Relaxed structures: InGa3N3As

Biaxial strain was applied to InGa3N3As in the (010) plane. Positive strain is tensile. Indices refer to the conventional cell of the ordered crystal (Cm). The atoms and the rest of the lattice relaxed, so that the only stress is the imposed one.

InGa3N3As (Cm), relaxed in BEEF-vdW (VASP):
{"group": "Cm", "cell": {"a": 11.484, "b": 3.506, "c": 6.227, "beta": 99.58}, "sites": [["As", "2a", 0.1971, 0, 0.0647], ["Ga", "2a", 0.0061, 0.5, 0.5034], ["Ga", "2a", 0.2508, 0, 0.7061], ["Ga", "2a", 0.2701, 0.5, 0.3079], ["In", "2a", 0.4694, 0.5, 0.9892], ["N", "2a", 0.1864, 0.5, 0.5624], ["N", "2a", 0.425, 0, 0.7687], ["N", "2a", 0.4451, 0.5, 0.3476]]}

InGa3N3As (Cm), relaxed in r2SCAN+D3(BJ) (our DFT code):
{"group": "Cm", "cell": {"a": 11.246, "b": 3.451, "c": 6.082, "beta": 99.87}, "sites": [["As", "2a", 0.1974, 0, 0.0655], ["Ga", "2a", 0.0063, 0.5, 0.5029], ["Ga", "2a", 0.2499, 0, 0.7057], ["Ga", "2a", 0.2702, 0.5, 0.3079], ["In", "2a", 0.4688, 0.5, 0.989], ["N", "2a", 0.1864, 0.5, 0.5632], ["N", "2a", 0.425, 0, 0.7679], ["N", "2a", 0.446, 0.5, 0.3479]]}

InGa3N3As (Cm), relaxed in HSE06 (our DFT code):
{"group": "Cm", "cell": {"a": 11.284, "b": 3.463, "c": 6.096, "beta": 99.87}, "sites": [["As", "2a", 0.1971, 0, 0.0656], ["Ga", "2a", 0.0062, 0.5, 0.5029], ["Ga", "2a", 0.2501, 0, 0.7056], ["Ga", "2a", 0.2702, 0.5, 0.308], ["In", "2a", 0.469, 0.5, 0.9886], ["N", "2a", 0.1865, 0.5, 0.5631], ["N", "2a", 0.425, 0, 0.7693], ["N", "2a", 0.4457, 0.5, 0.3468]]}

InGa3N3As (Cm), relaxed in HISS (our DFT code):
{"group": "Cm", "cell": {"a": 11.211, "b": 3.439, "c": 6.046, "beta": 99.92}, "sites": [["As", "2a", 0.197, 0, 0.0657], ["Ga", "2a", 0.0062, 0.5, 0.5032], ["Ga", "2a", 0.25, 0, 0.706], ["Ga", "2a", 0.2701, 0.5, 0.3074], ["In", "2a", 0.4696, 0.5, 0.9886], ["N", "2a", 0.1866, 0.5, 0.5629], ["N", "2a", 0.4249, 0, 0.7698], ["N", "2a", 0.4455, 0.5, 0.3465]]}

InGa3N3As (Cm), +1% biaxial strain in the (010) plane, relaxed in r2SCAN (our DFT code):
{"group": "Cm", "cell": {"a": 11.4, "b": 3.441, "c": 6.165, "beta": 99.85}, "sites": [["As", "2a", 0.1972, 0, 0.0642], ["Ga", "2a", 0.006, 0.5, 0.5037], ["Ga", "2a", 0.2508, 0, 0.7063], ["Ga", "2a", 0.2702, 0.5, 0.3082], ["In", "2a", 0.4698, 0.5, 0.9902], ["N", "2a", 0.1864, 0.5, 0.5617], ["N", "2a", 0.4248, 0, 0.7682], ["N", "2a", 0.4449, 0.5, 0.3474]]}

InGa3N3As (Cm), +1% biaxial strain in the (010) plane, relaxed in PBEsol (our DFT code):
{"group": "Cm", "cell": {"a": 11.398, "b": 3.421, "c": 6.175, "beta": 99.66}, "sites": [["As", "2a", 0.1967, 0, 0.0631], ["Ga", "2a", 0.0061, 0.5, 0.5035], ["Ga", "2a", 0.2512, 0, 0.7059], ["Ga", "2a", 0.2708, 0.5, 0.3098], ["In", "2a", 0.469, 0.5, 0.9907], ["N", "2a", 0.1861, 0.5, 0.5618], ["N", "2a", 0.425, 0, 0.7681], ["N", "2a", 0.4451, 0.5, 0.3471]]}

InGa3N3As (Cm), +1% biaxial strain in the (010) plane, relaxed in HSE06 (our DFT code):
{"group": "Cm", "cell": {"a": 11.396, "b": 3.444, "c": 6.157, "beta": 99.88}, "sites": [["As", "2a", 0.1969, 0, 0.0643], ["Ga", "2a", 0.006, 0.5, 0.5036], ["Ga", "2a", 0.2508, 0, 0.7062], ["Ga", "2a", 0.2702, 0.5, 0.3081], ["In", "2a", 0.4699, 0.5, 0.9899], ["N", "2a", 0.1865, 0.5, 0.5619], ["N", "2a", 0.4248, 0, 0.7694], ["N", "2a", 0.4449, 0.5, 0.3465]]}

InGa3N3As (Cm), +1% biaxial strain in the (010) plane, relaxed in HISS (our DFT code):
{"group": "Cm", "cell": {"a": 11.323, "b": 3.42, "c": 6.107, "beta": 99.92}, "sites": [["As", "2a", 0.1969, 0, 0.0644], ["Ga", "2a", 0.006, 0.5, 0.5038], ["Ga", "2a", 0.2506, 0, 0.7066], ["Ga", "2a", 0.27, 0.5, 0.3075], ["In", "2a", 0.4705, 0.5, 0.9899], ["N", "2a", 0.1866, 0.5, 0.5617], ["N", "2a", 0.4247, 0, 0.77], ["N", "2a", 0.4447, 0.5, 0.3461]]}

InGa3N3As (Cm), +2% biaxial strain in the (010) plane, relaxed in r2SCAN (our DFT code):
{"group": "Cm", "cell": {"a": 11.513, "b": 3.42, "c": 6.226, "beta": 99.85}, "sites": [["As", "2a", 0.197, 0, 0.0629], ["Ga", "2a", 0.0056, 0.5, 0.5043], ["Ga", "2a", 0.2515, 0, 0.7067], ["Ga", "2a", 0.2703, 0.5, 0.3089], ["In", "2a", 0.4704, 0.5, 0.9912], ["N", "2a", 0.1864, 0.5, 0.5607], ["N", "2a", 0.4246, 0, 0.7683], ["N", "2a", 0.4441, 0.5, 0.3472]]}

InGa3N3As (Cm), +2% biaxial strain in the (010) plane, relaxed in PBEsol (our DFT code):
{"group": "Cm", "cell": {"a": 11.511, "b": 3.396, "c": 6.236, "beta": 99.66}, "sites": [["As", "2a", 0.1963, 0, 0.0616], ["Ga", "2a", 0.0059, 0.5, 0.5042], ["Ga", "2a", 0.252, 0, 0.7062], ["Ga", "2a", 0.2711, 0.5, 0.3107], ["In", "2a", 0.4696, 0.5, 0.9918], ["N", "2a", 0.1861, 0.5, 0.5606], ["N", "2a", 0.4248, 0, 0.7681], ["N", "2a", 0.4443, 0.5, 0.3469]]}

InGa3N3As (Cm), +2% biaxial strain in the (010) plane, relaxed in HSE06 (our DFT code):
{"group": "Cm", "cell": {"a": 11.509, "b": 3.423, "c": 6.218, "beta": 99.88}, "sites": [["As", "2a", 0.1967, 0, 0.0631], ["Ga", "2a", 0.0057, 0.5, 0.5041], ["Ga", "2a", 0.2515, 0, 0.7067], ["Ga", "2a", 0.2702, 0.5, 0.3086], ["In", "2a", 0.4706, 0.5, 0.9909], ["N", "2a", 0.1865, 0.5, 0.5609], ["N", "2a", 0.4246, 0, 0.7696], ["N", "2a", 0.4441, 0.5, 0.3462]]}

InGa3N3As (Cm), +2% biaxial strain in the (010) plane, relaxed in HISS (our DFT code):
{"group": "Cm", "cell": {"a": 11.435, "b": 3.402, "c": 6.167, "beta": 99.92}, "sites": [["As", "2a", 0.1967, 0, 0.0634], ["Ga", "2a", 0.0056, 0.5, 0.5043], ["Ga", "2a", 0.2513, 0, 0.7072], ["Ga", "2a", 0.2699, 0.5, 0.3075], ["In", "2a", 0.4714, 0.5, 0.9909], ["N", "2a", 0.1867, 0.5, 0.5607], ["N", "2a", 0.4246, 0, 0.7702], ["N", "2a", 0.4439, 0.5, 0.3458]]}

InGa3N3As (Cm), +3% biaxial strain in the (010) plane, relaxed in r2SCAN (our DFT code):
{"group": "Cm", "cell": {"a": 11.626, "b": 3.399, "c": 6.287, "beta": 99.85}, "sites": [["As", "2a", 0.1967, 0, 0.0617], ["Ga", "2a", 0.0052, 0.5, 0.5046], ["Ga", "2a", 0.2522, 0, 0.707], ["Ga", "2a", 0.2705, 0.5, 0.3095], ["In", "2a", 0.471, 0.5, 0.9919], ["N", "2a", 0.1866, 0.5, 0.5598], ["N", "2a", 0.4243, 0, 0.7684], ["N", "2a", 0.4434, 0.5, 0.347]]}

InGa3N3As (Cm), +3% biaxial strain in the (010) plane, relaxed in PBEsol (our DFT code):
{"group": "Cm", "cell": {"a": 11.624, "b": 3.37, "c": 6.297, "beta": 99.66}, "sites": [["As", "2a", 0.1959, 0, 0.06], ["Ga", "2a", 0.0055, 0.5, 0.5047], ["Ga", "2a", 0.2528, 0, 0.7063], ["Ga", "2a", 0.2716, 0.5, 0.3121], ["In", "2a", 0.4698, 0.5, 0.9926], ["N", "2a", 0.1862, 0.5, 0.5596], ["N", "2a", 0.4246, 0, 0.7679], ["N", "2a", 0.4436, 0.5, 0.3468]]}

InGa3N3As (Cm), +3% biaxial strain in the (010) plane, relaxed in BEEF-vdW (VASP):
{"group": "Cm", "cell": {"a": 11.829, "b": 3.44, "c": 6.414, "beta": 99.58}, "sites": [["As", "2a", 0.1963, 0, 0.0611], ["Ga", "2a", 0.0048, 0.5, 0.5042], ["Ga", "2a", 0.2528, 0, 0.7072], ["Ga", "2a", 0.2709, 0.5, 0.3111], ["In", "2a", 0.4711, 0.5, 0.991], ["N", "2a", 0.1868, 0.5, 0.56], ["N", "2a", 0.4242, 0, 0.7685], ["N", "2a", 0.443, 0.5, 0.3469]]}

InGa3N3As (Cm), +3% biaxial strain in the (010) plane, relaxed in r2SCAN+D3(BJ) (our DFT code):
{"group": "Cm", "cell": {"a": 11.584, "b": 3.386, "c": 6.265, "beta": 99.86}, "sites": [["As", "2a", 0.1966, 0, 0.0615], ["Ga", "2a", 0.0054, 0.5, 0.5048], ["Ga", "2a", 0.2521, 0, 0.707], ["Ga", "2a", 0.2705, 0.5, 0.3096], ["In", "2a", 0.4708, 0.5, 0.9923], ["N", "2a", 0.1864, 0.5, 0.5598], ["N", "2a", 0.4244, 0, 0.7681], ["N", "2a", 0.4436, 0.5, 0.347]]}

InGa3N3As (Cm), +3% biaxial strain in the (010) plane, relaxed in HSE06 (our DFT code):
{"group": "Cm", "cell": {"a": 11.622, "b": 3.404, "c": 6.278, "beta": 99.88}, "sites": [["As", "2a", 0.1964, 0, 0.062], ["Ga", "2a", 0.0052, 0.5, 0.5044], ["Ga", "2a", 0.2521, 0, 0.707], ["Ga", "2a", 0.2704, 0.5, 0.3092], ["In", "2a", 0.4712, 0.5, 0.9915], ["N", "2a", 0.1867, 0.5, 0.56], ["N", "2a", 0.4244, 0, 0.7698], ["N", "2a", 0.4434, 0.5, 0.346]]}

InGa3N3As (Cm), +3% biaxial strain in the (010) plane, relaxed in HISS (our DFT code):
{"group": "Cm", "cell": {"a": 11.547, "b": 3.386, "c": 6.228, "beta": 99.92}, "sites": [["As", "2a", 0.1965, 0, 0.0625], ["Ga", "2a", 0.0052, 0.5, 0.5045], ["Ga", "2a", 0.2519, 0, 0.7076], ["Ga", "2a", 0.2699, 0.5, 0.3078], ["In", "2a", 0.4721, 0.5, 0.9915], ["N", "2a", 0.1869, 0.5, 0.56], ["N", "2a", 0.4243, 0, 0.7705], ["N", "2a", 0.4432, 0.5, 0.3456]]}

InGa3N3As (Cm), +3% biaxial strain in the (010) plane, relaxed in LDA (CP2K):
{"group": "Cm", "cell": {"a": 11.571, "b": 3.354, "c": 6.264, "beta": 99.67}, "sites": [["As", "2a", 0.196, 0, 0.06], ["Ga", "2a", 0.0057, 0.5, 0.5049], ["Ga", "2a", 0.2527, 0, 0.7067], ["Ga", "2a", 0.271, 0.5, 0.3108], ["In", "2a", 0.4704, 0.5, 0.9932], ["N", "2a", 0.1863, 0.5, 0.5595], ["N", "2a", 0.4246, 0, 0.7681], ["N", "2a", 0.4434, 0.5, 0.3468]]}

InGa3N3As (Cm), +3% biaxial strain in the (010) plane, other dimensions held, relaxed in r2SCAN (our DFT code):
{"group": "Cm", "cell": {"a": 11.626, "b": 3.463, "c": 6.287, "beta": 99.85}, "sites": [["As", "2a", 0.1973, 0, 0.0636], ["Ga", "2a", 0.0051, 0.5, 0.5041], ["Ga", "2a", 0.2519, 0, 0.7067], ["Ga", "2a", 0.2701, 0.5, 0.3086], ["In", "2a", 0.471, 0.5, 0.9901], ["N", "2a", 0.1869, 0.5, 0.5606], ["N", "2a", 0.4244, 0, 0.7689], ["N", "2a", 0.4435, 0.5, 0.3473]]}

InGa3N3As (Cm), +3% biaxial strain in the (010) plane, other dimensions held, relaxed in PBEsol (our DFT code):
{"group": "Cm", "cell": {"a": 11.624, "b": 3.444, "c": 6.297, "beta": 99.66}, "sites": [["As", "2a", 0.1967, 0, 0.0625], ["Ga", "2a", 0.0053, 0.5, 0.5039], ["Ga", "2a", 0.2522, 0, 0.7062], ["Ga", "2a", 0.2708, 0.5, 0.3104], ["In", "2a", 0.4701, 0.5, 0.9905], ["N", "2a", 0.1866, 0.5, 0.5607], ["N", "2a", 0.4246, 0, 0.7688], ["N", "2a", 0.4437, 0.5, 0.3471]]}

InGa3N3As (Cm), +3% biaxial strain in the (010) plane, other dimensions held, relaxed in HSE06 (our DFT code):
{"group": "Cm", "cell": {"a": 11.622, "b": 3.464, "c": 6.278, "beta": 99.88}, "sites": [["As", "2a", 0.1969, 0, 0.0637], ["Ga", "2a", 0.0051, 0.5, 0.5039], ["Ga", "2a", 0.2518, 0, 0.7068], ["Ga", "2a", 0.27, 0.5, 0.3084], ["In", "2a", 0.4712, 0.5, 0.9899], ["N", "2a", 0.187, 0.5, 0.5608], ["N", "2a", 0.4245, 0, 0.7703], ["N", "2a", 0.4435, 0.5, 0.3463]]}

InGa3N3As (Cm), +3% biaxial strain in the (010) plane, other dimensions held, relaxed in HISS (our DFT code):
{"group": "Cm", "cell": {"a": 11.547, "b": 3.438, "c": 6.228, "beta": 99.92}, "sites": [["As", "2a", 0.1969, 0, 0.064], ["Ga", "2a", 0.0051, 0.5, 0.5041], ["Ga", "2a", 0.2516, 0, 0.7073], ["Ga", "2a", 0.2697, 0.5, 0.3073], ["In", "2a", 0.472, 0.5, 0.9899], ["N", "2a", 0.1871, 0.5, 0.5606], ["N", "2a", 0.4244, 0, 0.7709], ["N", "2a", 0.4433, 0.5, 0.3459]]}
